Crystal record: RuFePdSn (F-43m)

This crystal was derived from RuFePdGe (F-43m; itself made from Co2FeSi by substitution) by replacing Ge by Sn.

PBEsol: plane-wave DFT (VASP), gave the structure
SevenNet-0: machine-learned potential, relaxed for itself
LAK: meta-GGA DFT (VASP), at the PBEsol geometry

Computing times, on virtual CPUs of a shared server
Method | k-points | One run
PBEsol (VASP) | 12×12×12 | 4 min on 1 CPU
LAK (VASP) | 12×12×12 | 9.1 min on 4 CPUs
SevenNet-0 | n/a | under 1 s on 1 CPU
One run is the wall time to compute the 4-atom cell from scratch, at fixed geometry with those k-points, plus any analysis of its bands, orbitals and charges, which differs between methods.

A machine-learned potential finds that this structure, once disturbed, distorts and gains at least 19 meV per atom. The density of states is a broadened average over interpolated bands, and can be 20% or more from the value at the Fermi level itself. The Fermi velocity is from interpolated bands, which at times puts it 10 to 20% too low. Bulk RuFePdSn was computed with parallel spins. At its relaxed geometry under PBEsol, one antiparallel start ends within 15 meV per magnetic atom, so the true order is left open.

Property | PBEsol | SevenNet-0 | LAK
Formation energy (eV/atom) | −0.061 | −0.113 | n/a
Spin moment per atom (μB) | 0.88 | n/a | 1.18
Volume per atom (Å³) | 14.93 | 15.65 | n/a
Density of states at E_F (states/eV per atom) | 1.10 | n/a | 0.73
Mean Fermi velocity (10⁵ m/s) | 2.1 | n/a | 3.7

It has no band gap in PBEsol, and the states at the Fermi level are mainly Fe d and Ru d.

At 0 K, SevenNet-0 finds almost no stiffness against one strain.

The crystal is cubic (F-43m). Its primitive cell in extended XYZ format, in Å:
4
Lattice="0 3.1024 3.1024 3.1024 0 3.1024 3.1024 3.1024 0" pbc="T T T"
Fe 0 0 0
Sn 3.102 3.102 3.102
Ru 1.551 1.551 1.551
Pd 4.654 4.654 4.654